Orthorhombic Sr6V3MnO14 from first principles

The starting structure is that of Sr6Mn3FeO14 (Amm2), with Mn replaced by V, and Fe replaced by Mn.

VASP relaxed the atoms and the lattice in PBE+U, with PBE PAW potentials (O, V_pv, Mn_pv, Sr_sv), a 520 eV cutoff, Gaussian smearing of 0.05 eV, U = 3.25 eV on V d, U = 3.9 eV on Mn d and 4×4×4 k-points along the computed cell's own vectors. r2SCAN was run once at that geometry, with no U, from the same starting spins. The spins are collinear and spin–orbit coupling is left out, so no moment has an orbital part. An atom's moment is the part within a sphere round it, so the atoms' moments needn't add up to the cell's. In a test, such moments on V to Ni lay typically 0.2 to 0.4 μB from measured ordered moments. In a test, a search of spin orders like the one below ended with antiparallel spins for three in four known antiferromagnets, and with parallel ones for seven in eight ferromagnets.

Computing times, on virtual CPUs of a shared server
Method | k-points | Work | Runs | Total CPU time
PBE+U (VASP) | 4×4×4 | 1 cell of 24 atoms, relaxed | 7 | 5.9 h
r2SCAN (VASP) | 4×4×4 | 1 cell of 24 atoms, fixed geometry | 1 | 1.9 h
A total includes any relaxation, mostly from another method's geometry, and further runs for band edges, spin states, other properties or references, whose cells and meshes can differ.

The PBE+U formation energy is against the pure elements, each relaxed by the same method but with no U on V or Mn. It includes the fitted corrections of Wang et al. (2021) that the Materials Project uses: −0.687 eV for each O, −1.700 eV for each V and −1.668 eV for each Mn. In a test on known compounds, such values lay typically 0.05 eV per atom from measured enthalpies, and over 0.18 in one case of ten. It doesn't show whether the crystal is stable against other compounds.

Property | Method and value
Net spin moment of the 24-atom cell | PBE+U gives 4.00 μB, r2SCAN gives 3.98 μB
Formation energy | PBE+U gives −2.900 eV/atom
Volume | PBE+U gives 13.12 Å³ per atom

In PBE+U the state given has antiparallel spins that don't cancel, and a gap at the computed k-points. Its spins started with sizes of 3 μB on some of the V and 5 μB on Mn. The crystal was first relaxed from a start with parallel spins, and two other patterns of signs were then tried at that geometry. The lower lay 21 meV per atom of Mn or V below the first state, so it was relaxed in its turn and is the one given. The first had parallel spins, with a net moment of 6.00 μB for this cell. An order that wasn't tried may lie lower. The relaxation kept the symmetry of the atoms and their starting spins. Any distortions of under 0.02 Å were then averaged out.

The crystal is orthorhombic, Amm2 (No. 38), with a = 5.609 Å, b = 5.609 Å, c = 20.019 Å. These and the sites are of the conventional cell, and the computed one has 24 atoms.

Element | Site | Position | Spin moment in PBE+U (μB) | Spin moment in r2SCAN (μB)
O | 2a | 0, 0, 0.8063 | 0.00 | 0.01
O | 2b | 1/2, 0, 0.3070 | −0.04 | 0.00
O | 2b | 1/2, 0, 0.6925 | 0.02 | 0.03
O | 2a | 0, 0, 0.1927 | −0.03 | −0.03
O | 2b | 1/2, 0, 0.5001 | 0.00 | 0.02
O | 2a | 0, 0, 0.0016 | −0.03 | −0.04
O | 8f | 0.2376, 0.2624, 0.4042 | 0.01 | 0.02
O | 8f | 0.2503, 0.2503, 0.0961 | 0.00 | 0.00
V | 2a | 0, 0, 0.9008 | 0.11 | 0.10
V | 2a | 0, 0, 0.0972 | 0.98 | 0.88
V | 2b | 1/2, 0, 0.5973 | −0.96 | −0.86
Mn | 2b | 1/2, 0, 0.4030 | 3.80 | 3.65
Sr | 2a | 0, 0, 0.5018 | 0.00 | 0.00
Sr | 2b | 1/2, 0, 0.0022 | 0.00 | 0.00
Sr | 2b | 1/2, 0, 0.8174 | 0.00 | 0.00
Sr | 2a | 0, 0, 0.3173 | 0.00 | 0.00
Sr | 2a | 0, 0, 0.6801 | 0.00 | 0.00
Sr | 2b | 1/2, 0, 0.1816 | 0.00 | 0.00